Relaxed structures: H4FeO2Cl2

Films of H4FeO2Cl2 with (110) faces were cut to different thicknesses. Each has the bulk's composition, and bare surfaces. The in-plane lattice was held at the bulk's, and all atoms relaxed.

H4FeO2Cl2 (C2/m), spin-polarized, relaxed in PBE (VASP) (doubtful):
{"group": "C2/m", "cell": {"a": 8.015, "b": 8.534, "c": 3.545, "beta": 103.26}, "sites": [["Cl", "4i", 0.2264, 0, 0.6138], ["Fe", "2a", 0, 0, 0], ["H", "8j", 0.0922, 0.3111, 0.1439], ["O", "4g", 0, 0.243, 0]]}

H4FeO2Cl2 (C2/m), spin-polarized, relaxed in r2SCAN (VASP) (doubtful: it relaxed to a cell whose proportions differ from the given one's by over 8%):
{"group": "C2/m", "cell": {"a": 7.305, "b": 8.55, "c": 3.49, "beta": 97.49}, "sites": [["Cl", "4i", 0.243, 0, 0.5611], ["Fe", "2a", 0, 0, 0], ["H", "8j", 0.086, 0.308, 0.162], ["O", "4g", 0, 0.2405, 0]]}

H4FeO2Cl2 (C2/m), spin-polarized, relaxed in PBEsol+U (SIESTA) (doubtful: it relaxed to a cell whose proportions differ from the given one's by over 8%):
{"group": "C2/m", "cell": {"a": 7.223, "b": 8.395, "c": 3.462, "beta": 98.47}, "sites": [["Cl", "4i", 0.2491, 0, 0.5684], ["Fe", "2a", 0, 0, 0], ["H", "8j", 0.0904, 0.3131, 0.1664], ["O", "4g", 0, 0.2417, 0]]}

The (110) surface of H4FeO2Cl2 (C2/m), 5.8 Å film, spin-polarized, relaxed in PBE (VASP):
9
Lattice="3.5449 -0.0002 0 -0.9311 5.7842 0 0 0 17.6298" pbc="T T F"
H 0.826 4.899 6.705
O -0.007 4.859 7.214
H -0.155 3.907 7.444
Cl 2.73 1.798 7.626
Fe 0.931 0.549 8.815
Cl 1.746 5.085 10.004
H 1.085 2.976 10.186
O 0.937 2.024 10.416
H 0.105 1.984 10.924

The (110) surface of H4FeO2Cl2 (C2/m), 5.8 Å film, spin-polarized, relaxed in r2SCAN (VASP):
9
Lattice="3.4838 0.1381 0 -0.6894 5.577 0 0 0 17.6298" pbc="T T F"
H 1.126 4.657 6.785
O 0.288 4.668 7.271
H 0.072 3.739 7.494
Cl 2.637 1.867 7.593
Fe 0.936 0.57 8.815
Cl 2.03 4.987 10.037
H 1.111 2.977 10.136
O 0.895 2.048 10.359
H 0.057 2.059 10.845

The (110) surface of H4FeO2Cl2 (C2/m), 11.5 Å film, spin-polarized, relaxed in PBE (VASP):
18
Lattice="3.5449 -0.0002 0 -0.9311 5.7842 0 0 0 23.3921" pbc="T T F"
H 0.594 5.004 6.693
O -0.217 4.956 7.233
H -0.368 4.001 7.446
Cl 2.484 1.876 7.488
Fe 0.693 0.724 8.762
Cl 1.549 5.241 10.001
H 1.07 3.098 10.088
O 0.688 2.199 10.225
H 0.559 2.071 11.194
H 1.303 5.362 12.198
O 1.174 5.234 13.167
H 0.792 4.335 13.305
Cl 0.312 2.191 13.391
Fe 2.1 0.925 14.63
H 2.229 3.431 15.946
Cl -0.622 5.557 15.904
O 2.079 2.477 16.159
H 1.268 2.429 16.699

The (110) surface of H4FeO2Cl2 (C2/m), 17.3 Å film, spin-polarized, relaxed in PBE (VASP):
27
Lattice="3.5449 -0.0002 0 -0.9311 5.7842 0 0 0 29.1543" pbc="T T F"
H 0.309 5.076 6.658
O -0.496 5.034 7.209
Cl 2.204 1.954 7.416
H -0.657 4.08 7.416
Fe 0.416 0.824 8.712
H 0.797 3.22 10.003
Cl 1.273 5.367 9.978
O 0.402 2.327 10.141
H 0.287 2.198 11.112
H 1.073 5.481 12.186
O 0.976 5.356 13.16
Cl 0.073 2.292 13.283
H 0.569 4.469 13.303
Fe 1.862 1.099 14.577
H 2.223 3.513 15.852
Cl -0.826 5.691 15.871
O 1.816 2.626 15.995
H 1.719 2.501 16.968
H 3.436 0 18.042
O 2.39 5.655 19.013
Cl 1.519 2.616 19.177
H 1.996 4.762 19.151
Fe 3.307 1.374 20.443
Cl 1.52 0.244 21.738
H -0.096 3.903 21.739
O -0.257 2.948 21.946
H 2.484 2.907 22.496
